Crystal record: CdCoF4 (P4/mmm)

The starting structure is that of CdCuF4 (I4/mcm), with Cu replaced by Co.

LDA: plane-wave DFT (Quantum ESPRESSO), gave the structure
MACE-MPA-0: machine-learned potential, relaxed for itself
r2SCAN: meta-GGA DFT (VASP), at the LDA geometry

Computing times, on virtual CPUs of a shared server
Method | k-points | One run
LDA (Quantum ESPRESSO) | 8×8×8 | 2.5 min on 16 CPUs
r2SCAN (VASP) | 8×8×8 | not given
MACE-MPA-0 | n/a | under 1 s on 1 CPU
One run is the wall time to compute the 12-atom cell from scratch, at fixed geometry with those k-points, plus any analysis of its bands, orbitals and charges, which differs between methods.

A machine-learned potential finds that this structure, once disturbed, distorts and gains at least 34 meV per atom. Bulk CdCoF4 was computed with one antiparallel order, which can lower its symmetry. At its relaxed geometry under LDA, the parallel order ends about 20 meV per magnetic atom higher, and no other order was tried.

The crystal is tetragonal (P4/mmm). Its 12-atom cell in extended XYZ format, in Å:
12
Lattice="-2.5248 2.5248 5.1549 2.5248 -2.5248 5.1549 2.5248 2.5248 -5.1549" pbc="T T T"
F -1.262 1.262 6.338
F -1.262 1.262 3.972
F 3.787 1.262 -1.183
F 1.262 1.262 3.972
F 3.787 1.262 1.183
F 1.262 1.262 6.338
F 1.262 1.262 1.183
F 1.262 1.262 -1.183
Co 0 2.525 0
Co 2.525 0 0
Cd 0 0 2.577
Cd 0 0 7.732

Cd has 8 F at 2.27 Å; Co has 8 F at 2.14 Å.

Band gap (eV): LDA gives 0.72, r2SCAN gives 2.31
Formation energy (eV/atom): LDA gives −1.970
Volume per atom (Å³): LDA gives 10.95, MACE-MPA-0 gives 12.30

In LDA the gap is indirect; the valence edge is mainly Co d; the conduction edge is mainly Co d.

At 0 K, MACE-MPA-0 finds it unstable, with imaginary vibration at the zone centre (down to 146i cm⁻¹).